Relaxed structures: InP

In InP, a fraction x of the In atoms was replaced by Ga. Every composition used one cell of 8 atoms with 4 of these sites, and the atoms and the lattice relaxed.

InP (F-43m), relaxed in BEEF-vdW (VASP):
{"group": "F-43m", "cell": {"a": 5.981}, "sites": [["In", "4a", 0, 0, 0], ["P", "4d", 0.25, 0.25, 0.75]]}

InGaP2 (P-4m2), relaxed in r2SCAN (our DFT code):
{"group": "P-4m2", "cell": {"a": 4.002, "c": 5.719}, "sites": [["Ga", "1a", 0, 0, 0], ["In", "1c", 0.5, 0.5, 0.5], ["P", "2g", 0, 0.5, 0.2287]]}

InGaP2 (P-4m2), relaxed in BEEF-vdW (VASP):
{"group": "P-4m2", "cell": {"a": 4.051, "c": 5.786}, "sites": [["Ga", "1a", 0, 0, 0], ["In", "1c", 0.5, 0.5, 0.5], ["P", "2g", 0, 0.5, 0.2291]]}

InGaP2 (P-4m2), relaxed in r2SCAN+D3(BJ)-ATM (our DFT code):
{"group": "P-4m2", "cell": {"a": 3.987, "c": 5.699}, "sites": [["Ga", "1a", 0, 0, 0], ["In", "1c", 0.5, 0.5, 0.5], ["P", "2g", 0, 0.5, 0.2286]]}

GaP (F-43m), relaxed in BEEF-vdW (VASP):
{"group": "F-43m", "cell": {"a": 5.518}, "sites": [["Ga", "4a", 0, 0, 0], ["P", "4d", 0.25, 0.25, 0.75]]}
